Relaxed structures: TiGaB

Biaxial strain was applied to TiGaB in the (0001) plane. Positive strain is tensile. The atoms and the rest of the lattice relaxed, so that the only stress is the imposed one.

TiGaB (P-6m2), relaxed in optB88-vdW (VASP):
{"group": "P-6m2", "cell": {"a": 3.544, "c": 3.394}, "sites": [["B", "1d", "1/3", "2/3", 0.5], ["Ga", "1f", "2/3", "1/3", 0.5], ["Ti", "1a", 0, 0, 0]]}

TiGaB (P-6m2), relaxed in OFR2 (VASP):
{"group": "P-6m2", "cell": {"a": 3.524, "c": 3.37}, "sites": [["B", "1d", "1/3", "2/3", 0.5], ["Ga", "1f", "2/3", "1/3", 0.5], ["Ti", "1a", 0, 0, 0]]}

TiGaB (P-6m2), relaxed in r2SCAN (our DFT code):
{"group": "P-6m2", "cell": {"a": 3.528, "c": 3.386}, "sites": [["B", "1d", "1/3", "2/3", 0.5], ["Ga", "1f", "2/3", "1/3", 0.5], ["Ti", "1a", 0, 0, 0]]}

TiGaB (P-6m2), relaxed in LDA (CP2K):
{"group": "P-6m2", "cell": {"a": 3.492, "c": 3.311}, "sites": [["B", "1d", "1/3", "2/3", 0.5], ["Ga", "1f", "2/3", "1/3", 0.5], ["Ti", "1a", 0, 0, 0]]}

TiGaB (P-6m2), -1% biaxial strain in the (0001) plane, relaxed in PBEsol (our DFT code):
{"group": "P-6m2", "cell": {"a": 3.485, "c": 3.357}, "sites": [["B", "1d", "1/3", "2/3", 0.5], ["Ga", "1f", "2/3", "1/3", 0.5], ["Ti", "1a", 0, 0, 0]]}

TiGaB (P-6m2), -1% biaxial strain in the (0001) plane, relaxed in OFR2 (VASP):
{"group": "P-6m2", "cell": {"a": 3.489, "c": 3.389}, "sites": [["B", "1d", "1/3", "2/3", 0.5], ["Ga", "1f", "2/3", "1/3", 0.5], ["Ti", "1a", 0, 0, 0]]}

TiGaB (P-6m2), -1% biaxial strain in the (0001) plane, relaxed in r2SCAN (our DFT code):
{"group": "P-6m2", "cell": {"a": 3.492, "c": 3.405}, "sites": [["B", "1d", "1/3", "2/3", 0.5], ["Ga", "1f", "2/3", "1/3", 0.5], ["Ti", "1a", 0, 0, 0]]}

TiGaB (P-6m2), -1% biaxial strain in the (0001) plane, relaxed in HSE06 (our DFT code):
{"group": "P-6m2", "cell": {"a": 3.493, "c": 3.377}, "sites": [["B", "1d", "1/3", "2/3", 0.5], ["Ga", "1f", "2/3", "1/3", 0.5], ["Ti", "1a", 0, 0, 0]]}

TiGaB (P-6m2), -1% biaxial strain in the (0001) plane, relaxed in LDA (CP2K):
{"group": "P-6m2", "cell": {"a": 3.457, "c": 3.33}, "sites": [["B", "1d", "1/3", "2/3", 0.5], ["Ga", "1f", "2/3", "1/3", 0.5], ["Ti", "1a", 0, 0, 0]]}

TiGaB (P-6m2), -0.5% biaxial strain in the (0001) plane, relaxed in PBEsol (our DFT code):
{"group": "P-6m2", "cell": {"a": 3.503, "c": 3.348}, "sites": [["B", "1d", "1/3", "2/3", 0.5], ["Ga", "1f", "2/3", "1/3", 0.5], ["Ti", "1a", 0, 0, 0]]}

TiGaB (P-6m2), -0.5% biaxial strain in the (0001) plane, relaxed in OFR2 (VASP):
{"group": "P-6m2", "cell": {"a": 3.507, "c": 3.379}, "sites": [["B", "1d", "1/3", "2/3", 0.5], ["Ga", "1f", "2/3", "1/3", 0.5], ["Ti", "1a", 0, 0, 0]]}

TiGaB (P-6m2), -0.5% biaxial strain in the (0001) plane, relaxed in r2SCAN (our DFT code):
{"group": "P-6m2", "cell": {"a": 3.51, "c": 3.396}, "sites": [["B", "1d", "1/3", "2/3", 0.5], ["Ga", "1f", "2/3", "1/3", 0.5], ["Ti", "1a", 0, 0, 0]]}

TiGaB (P-6m2), -0.5% biaxial strain in the (0001) plane, relaxed in HSE06 (our DFT code):
{"group": "P-6m2", "cell": {"a": 3.511, "c": 3.368}, "sites": [["B", "1d", "1/3", "2/3", 0.5], ["Ga", "1f", "2/3", "1/3", 0.5], ["Ti", "1a", 0, 0, 0]]}

TiGaB (P-6m2), -0.5% biaxial strain in the (0001) plane, relaxed in LDA (CP2K):
{"group": "P-6m2", "cell": {"a": 3.475, "c": 3.321}, "sites": [["B", "1d", "1/3", "2/3", 0.5], ["Ga", "1f", "2/3", "1/3", 0.5], ["Ti", "1a", 0, 0, 0]]}

TiGaB (P-6m2), +0.5% biaxial strain in the (0001) plane, relaxed in PBEsol (our DFT code):
{"group": "P-6m2", "cell": {"a": 3.538, "c": 3.327}, "sites": [["B", "1d", "1/3", "2/3", 0.5], ["Ga", "1f", "2/3", "1/3", 0.5], ["Ti", "1a", 0, 0, 0]]}

TiGaB (P-6m2), +0.5% biaxial strain in the (0001) plane, relaxed in OFR2 (VASP):
{"group": "P-6m2", "cell": {"a": 3.542, "c": 3.36}, "sites": [["B", "1d", "1/3", "2/3", 0.5], ["Ga", "1f", "2/3", "1/3", 0.5], ["Ti", "1a", 0, 0, 0]]}

TiGaB (P-6m2), +0.5% biaxial strain in the (0001) plane, relaxed in r2SCAN (our DFT code):
{"group": "P-6m2", "cell": {"a": 3.545, "c": 3.377}, "sites": [["B", "1d", "1/3", "2/3", 0.5], ["Ga", "1f", "2/3", "1/3", 0.5], ["Ti", "1a", 0, 0, 0]]}

TiGaB (P-6m2), +0.5% biaxial strain in the (0001) plane, relaxed in HSE06 (our DFT code):
{"group": "P-6m2", "cell": {"a": 3.546, "c": 3.35}, "sites": [["B", "1d", "1/3", "2/3", 0.5], ["Ga", "1f", "2/3", "1/3", 0.5], ["Ti", "1a", 0, 0, 0]]}

TiGaB (P-6m2), +0.5% biaxial strain in the (0001) plane, relaxed in LDA (CP2K):
{"group": "P-6m2", "cell": {"a": 3.51, "c": 3.3}, "sites": [["B", "1d", "1/3", "2/3", 0.5], ["Ga", "1f", "2/3", "1/3", 0.5], ["Ti", "1a", 0, 0, 0]]}

TiGaB (P-6m2), +1% biaxial strain in the (0001) plane, relaxed in PBEsol (our DFT code):
{"group": "P-6m2", "cell": {"a": 3.556, "c": 3.316}, "sites": [["B", "1d", "1/3", "2/3", 0.5], ["Ga", "1f", "2/3", "1/3", 0.5], ["Ti", "1a", 0, 0, 0]]}

TiGaB (P-6m2), +1% biaxial strain in the (0001) plane, relaxed in optB88-vdW (VASP):
{"group": "P-6m2", "cell": {"a": 3.579, "c": 3.374}, "sites": [["B", "1d", "1/3", "2/3", 0.5], ["Ga", "1f", "2/3", "1/3", 0.5], ["Ti", "1a", 0, 0, 0]]}

TiGaB (P-6m2), +1% biaxial strain in the (0001) plane, relaxed in OFR2 (VASP):
{"group": "P-6m2", "cell": {"a": 3.56, "c": 3.349}, "sites": [["B", "1d", "1/3", "2/3", 0.5], ["Ga", "1f", "2/3", "1/3", 0.5], ["Ti", "1a", 0, 0, 0]]}

TiGaB (P-6m2), +1% biaxial strain in the (0001) plane, relaxed in r2SCAN (our DFT code):
{"group": "P-6m2", "cell": {"a": 3.563, "c": 3.368}, "sites": [["B", "1d", "1/3", "2/3", 0.5], ["Ga", "1f", "2/3", "1/3", 0.5], ["Ti", "1a", 0, 0, 0]]}

TiGaB (P-6m2), +1% biaxial strain in the (0001) plane, relaxed in HSE06 (our DFT code):
{"group": "P-6m2", "cell": {"a": 3.564, "c": 3.342}, "sites": [["B", "1d", "1/3", "2/3", 0.5], ["Ga", "1f", "2/3", "1/3", 0.5], ["Ti", "1a", 0, 0, 0]]}

TiGaB (P-6m2), +1% biaxial strain in the (0001) plane, relaxed in LDA (CP2K):
{"group": "P-6m2", "cell": {"a": 3.527, "c": 3.29}, "sites": [["B", "1d", "1/3", "2/3", 0.5], ["Ga", "1f", "2/3", "1/3", 0.5], ["Ti", "1a", 0, 0, 0]]}

TiGaB (P-6m2), +1% biaxial strain in the (0001) plane, other dimensions held, relaxed in PBEsol (our DFT code):
{"group": "P-6m2", "cell": {"a": 3.556, "c": 3.337}, "sites": [["B", "1d", "1/3", "2/3", 0.5], ["Ga", "1f", "2/3", "1/3", 0.5], ["Ti", "1a", 0, 0, 0]]}

TiGaB (P-6m2), +1% biaxial strain in the (0001) plane, other dimensions held, relaxed in OFR2 (VASP):
{"group": "P-6m2", "cell": {"a": 3.56, "c": 3.37}, "sites": [["B", "1d", "1/3", "2/3", 0.5], ["Ga", "1f", "2/3", "1/3", 0.5], ["Ti", "1a", 0, 0, 0]]}

TiGaB (P-6m2), +1% biaxial strain in the (0001) plane, other dimensions held, relaxed in r2SCAN (our DFT code):
{"group": "P-6m2", "cell": {"a": 3.563, "c": 3.386}, "sites": [["B", "1d", "1/3", "2/3", 0.5], ["Ga", "1f", "2/3", "1/3", 0.5], ["Ti", "1a", 0, 0, 0]]}

TiGaB (P-6m2), +1% biaxial strain in the (0001) plane, other dimensions held, relaxed in HSE06 (our DFT code):
{"group": "P-6m2", "cell": {"a": 3.564, "c": 3.359}, "sites": [["B", "1d", "1/3", "2/3", 0.5], ["Ga", "1f", "2/3", "1/3", 0.5], ["Ti", "1a", 0, 0, 0]]}

TiGaB (P-6m2), +1% biaxial strain in the (0001) plane, other dimensions held, relaxed in LDA (CP2K):
{"group": "P-6m2", "cell": {"a": 3.527, "c": 3.311}, "sites": [["B", "1d", "1/3", "2/3", 0.5], ["Ga", "1f", "2/3", "1/3", 0.5], ["Ti", "1a", 0, 0, 0]]}
